Crystal record: V3WP4O20 (P2)

The starting structure is Materials Project mp-1216492.

VASP relaxed the atoms and the lattice in PBE+U, with PBE PAW potentials (O, P, V_pv, W_sv), a 520 eV cutoff, Gaussian smearing of 0.05 eV, U = 3.25 eV on V d, U = 6.2 eV on W d and 4×5×2 k-points along the computed cell's own vectors. r2SCAN was run once at that geometry, with no U, from the same starting spins. The spins are collinear and spin–orbit coupling is left out, so no moment has an orbital part. An atom's moment is the part within a sphere round it, so the atoms' moments needn't add up to the cell's. In a test, such moments on V to Ni lay typically 0.2 to 0.4 μB from measured ordered moments. In a test, a search of spin orders like the one below ended with antiparallel spins for three in four known antiferromagnets, and with parallel ones for seven in eight ferromagnets.

Computing times, on virtual CPUs of a shared Intel Xeon server
Method | k-points | Work | Runs | Total CPU time
PBE+U (VASP) | 4×5×2 | 1 cell of 28 atoms, relaxed | 7 | 5.8 h
r2SCAN (VASP) | 4×5×2 | 1 cell of 28 atoms, fixed geometry | 1 | 2.2 h
A total includes any relaxation, mostly from another method's geometry, and further runs for band edges, spin states, other properties or references, whose cells and meshes can differ.

In a metal, r2SCAN tends to overstate moments. The PBE+U formation energy is against the pure elements, each relaxed by the same method but with no U on V or W. It includes the fitted corrections of Wang et al. (2021) that the Materials Project uses: −0.687 eV for each O, −1.700 eV for each V and −4.438 eV for each W. In a test on known compounds, such values lay typically 0.05 eV per atom from measured enthalpies, and over 0.18 in one case of ten. It doesn't show whether the crystal is stable against other compounds.

The crystal is monoclinic, P2 (No. 3), with a = 6.219 Å, b = 4.507 Å, c = 12.447 Å, β = 90.0°. These and the sites are of the conventional cell, and the computed one has 28 atoms.

Element | Site | Position | Spin moment in PBE+U (μB) | Spin moment in r2SCAN (μB)
O | 2e | 0.5002, 0.8533, 0.2510 | −0.08 | −0.08
O | 1b | 0, 0.1376, 1/2 | 0.00 | −0.02
O | 1a | 0, 0.1690, 0 | 0.00 | 0.00
O | 2e | 0.1991, 0.3047, 0.7696 | −0.01 | 0.00
O | 2e | 0.1967, 0.3004, 0.2662 | −0.01 | 0.00
O | 2e | 0.5341, 0.3034, 0.4013 | −0.02 | −0.01
O | 2e | 0.4624, 0.3011, 0.0992 | −0.01 | 0.00
O | 2e | 0.2989, 0.7000, 0.4840 | −0.01 | −0.01
O | 2e | 0.6959, 0.7020, 0.0169 | 0.00 | 0.00
O | 2e | 0.0335, 0.7028, 0.6505 | 0.00 | 0.00
O | 2e | 0.0323, 0.6999, 0.1508 | 0.00 | 0.00
P | 2e | 0.0017, 0.4929, 0.7461 | 0.00 | 0.00
P | 1d | 1/2, 0.5014, 1/2 | 0.00 | 0.00
P | 1c | 1/2, 0.4852, 0 | 0.00 | 0.00
V | 2e | 0.4999, 0.2124, 0.2532 | 0.61 | 0.54
V | 1b | 0, 0.7805, 1/2 | 0.02 | 0.10
W | 1a | 0, 0.7806, 0 | 0.01 | 0.01

Property | Method and value
Net spin moment of the 28-atom cell | PBE+U gives 1.00 μB, r2SCAN gives 1.01 μB
Formation energy | PBE+U gives −2.468 eV/atom
Volume | PBE+U gives 12.46 Å³ per atom

In PBE+U the state given has parallel spins, and no gap or one of under 0.1 eV. Its spins started with sizes of 3 μB on V and 0.6 μB on W. The crystal was first relaxed from a start with parallel spins, and one other pattern of signs was then tried at that geometry. The first state is the one given. The other had antiparallel spins that cancel, and lay 4 meV per atom of V above it. So small a difference leaves the true order open. The relaxation kept the symmetry of the atoms and their starting spins. Any distortions of under 0.02 Å were then averaged out.